Relaxed structures: SrMg2PtGa

The outermost plane of Ga on both faces of a (100) film of SrMg2PtGa was replaced by Al, Si or In. The film has 20 atoms in its cell. They relaxed, at the in-plane lattice that an earlier step gave it.

A (100) film of SrMg2PtGa, about 9 Å thick, relaxed in PBEsol:
20
Lattice="4.3668 0 0 0 11.8214 0 0 0 19.5503" pbc="T T F"
Mg 0 8.897 6.444
Mg 0 2.686 6.527
Ga 2.183 10.717 6.471
Sr 2.183 5.805 6.657
Pt 2.183 1.288 6.791
Pt 0 7.136 8.443
Mg 2.183 8.717 8.569
Sr 0 0.046 8.747
Ga 0 4.637 8.708
Mg 2.183 2.831 8.885
Mg 0 8.742 10.665
Sr 2.183 5.957 10.804
Ga 2.183 10.548 10.843
Mg 0 2.806 10.981
Pt 2.183 1.226 11.107
Pt 0 7.199 12.76
Sr 0 11.716 12.894
Mg 2.183 8.596 13.024
Mg 2.183 2.986 13.106
Ga 0 4.807 13.08

A (100) film of SrMg2PtGa, about 9 Å thick, relaxed in r2SCAN:
20
Lattice="4.3668 0 0 0 11.8214 0 0 0 19.5503" pbc="T T F"
Mg 0 8.902 6.429
Ga 2.183 10.705 6.445
Mg 0 2.679 6.503
Sr 2.183 5.815 6.588
Pt 2.183 1.285 6.734
Pt 0 7.16 8.441
Ga 0 4.637 8.647
Mg 2.183 8.734 8.581
Sr 0 0.025 8.751
Mg 2.183 2.82 8.845
Mg 0 8.731 10.706
Sr 2.183 5.936 10.8
Ga 2.183 10.548 10.903
Mg 0 2.823 10.97
Pt 2.183 1.249 11.109
Pt 0 7.196 12.817
Mg 2.183 8.59 13.048
Sr 0 11.725 12.963
Mg 2.183 2.991 13.122
Ga 0 4.794 13.105

A (100) film of SrMg2PtGa, about 9 Å thick, with Al for the outermost Ga, relaxed in PBEsol:
20
Lattice="4.3668 0 0 0 11.8214 0 0 0 19.6622" pbc="T T F"
Al 2.183 10.786 6.409
Mg 0 8.854 6.47
Mg 0 2.679 6.573
Sr 2.183 5.782 6.709
Pt 2.183 1.302 6.866
Pt 0 7.123 8.486
Mg 2.183 8.721 8.589
Sr 0 0.053 8.808
Ga 0 4.625 8.773
Mg 2.183 2.836 8.979
Mg 0 8.746 10.683
Sr 2.183 5.964 10.854
Ga 2.183 10.536 10.889
Mg 0 2.81 11.073
Pt 2.183 1.212 11.176
Pt 0 7.212 12.796
Sr 0 11.693 12.953
Mg 2.183 8.59 13.09
Mg 2.183 2.943 13.192
Al 0 4.875 13.253

A (100) film of SrMg2PtGa, about 9 Å thick, with Al for the outermost Ga, relaxed in r2SCAN:
20
Lattice="4.3668 0 0 0 11.8214 0 0 0 19.6622" pbc="T T F"
Al 2.183 10.781 6.366
Mg 0 2.673 6.55
Mg 0 8.857 6.459
Sr 2.183 5.788 6.642
Pt 2.183 1.301 6.811
Pt 0 7.145 8.484
Mg 2.183 8.735 8.596
Ga 0 4.623 8.713
Sr 0 0.033 8.811
Mg 2.183 2.825 8.943
Mg 0 8.736 10.719
Sr 2.183 5.943 10.851
Ga 2.183 10.534 10.949
Mg 0 2.825 11.066
Pt 2.183 1.234 11.178
Pt 0 7.212 12.851
Sr 0 11.699 13.02
Mg 2.183 8.584 13.112
Mg 2.183 2.946 13.203
Al 0 4.871 13.297

A (100) film of SrMg2PtGa, about 9 Å thick, with Si for the outermost Ga, relaxed in PBEsol:
20
Lattice="4.3668 0 0 0 11.8214 0 0 0 19.6622" pbc="T T F"
Mg 0 2.594 6.551
Mg 0 9.106 6.602
Sr 2.183 5.912 6.7
Si 2.183 10.658 6.711
Pt 2.183 1.15 6.808
Pt 0 7.143 8.515
Ga 0 4.624 8.65
Mg 2.183 8.779 8.677
Sr 0 0.004 8.841
Mg 2.183 2.792 8.852
Sr 2.183 5.915 10.822
Mg 0 8.702 10.81
Mg 0 2.868 10.985
Ga 2.183 10.535 11.012
Pt 2.183 1.232 11.147
Pt 0 7.061 12.855
Sr 0 0.001 12.962
Si 0 4.747 12.951
Mg 2.183 3.195 13.06
Mg 2.183 8.504 13.111

A (100) film of SrMg2PtGa, about 9 Å thick, with Si for the outermost Ga, relaxed in r2SCAN:
20
Lattice="4.3668 0 0 0 11.8214 0 0 0 19.6622" pbc="T T F"
Mg 0 2.581 6.515
Sr 2.183 5.944 6.613
Mg 0 9.129 6.574
Si 2.183 10.63 6.693
Pt 2.183 1.14 6.756
Pt 0 7.162 8.504
Ga 0 4.621 8.561
Mg 2.183 8.805 8.691
Mg 2.183 2.774 8.809
Sr 0 11.797 8.85
Sr 2.183 5.886 10.812
Mg 0 8.685 10.853
Mg 0 2.894 10.972
Ga 2.183 10.532 11.101
Pt 2.183 1.252 11.159
Pt 0 7.051 12.906
Sr 0 0.034 13.049
Si 0 4.719 12.97
Mg 2.183 3.218 13.088
Mg 2.183 8.492 13.147

A (100) film of SrMg2PtGa, about 9 Å thick, with In for the outermost Ga, relaxed in PBEsol:
20
Lattice="4.3668 0 0 0 11.8214 0 0 0 19.6622" pbc="T T F"
In 2.183 10.715 6.186
Mg 0 8.731 6.408
Mg 0 2.766 6.609
Sr 2.183 5.734 6.743
Pt 2.183 1.419 6.855
Pt 0 7.118 8.493
Mg 2.183 8.697 8.576
Sr 0 0.077 8.735
Ga 0 4.645 8.852
Mg 2.183 2.86 9.004
Mg 0 8.771 10.659
Ga 2.183 10.556 10.81
Sr 2.183 5.987 10.927
Mg 0 2.786 11.086
Pt 2.183 1.207 11.169
Pt 0 7.33 12.807
Sr 0 11.645 12.92
Mg 2.183 8.677 13.053
Mg 2.183 2.82 13.254
In 0 4.805 13.476

A (100) film of SrMg2PtGa, about 9 Å thick, with In for the outermost Ga, relaxed in r2SCAN:
20
Lattice="4.3668 0 0 0 11.8214 0 0 0 19.6622" pbc="T T F"
In 2.183 10.704 6.138
Mg 0 8.737 6.405
Mg 0 2.762 6.589
Sr 2.183 5.742 6.676
Pt 2.183 1.423 6.795
Pt 0 7.14 8.496
Mg 2.183 8.708 8.592
Sr 0 0.05 8.73
Ga 0 4.646 8.795
Mg 2.183 2.85 8.963
Mg 0 8.76 10.7
Sr 2.183 5.961 10.932
Ga 2.183 10.556 10.867
Mg 0 2.797 11.07
Pt 2.183 1.229 11.166
Pt 0 7.334 12.867
Sr 0 11.653 12.986
Mg 2.183 8.673 13.073
Mg 2.183 2.826 13.257
In 0 4.793 13.524
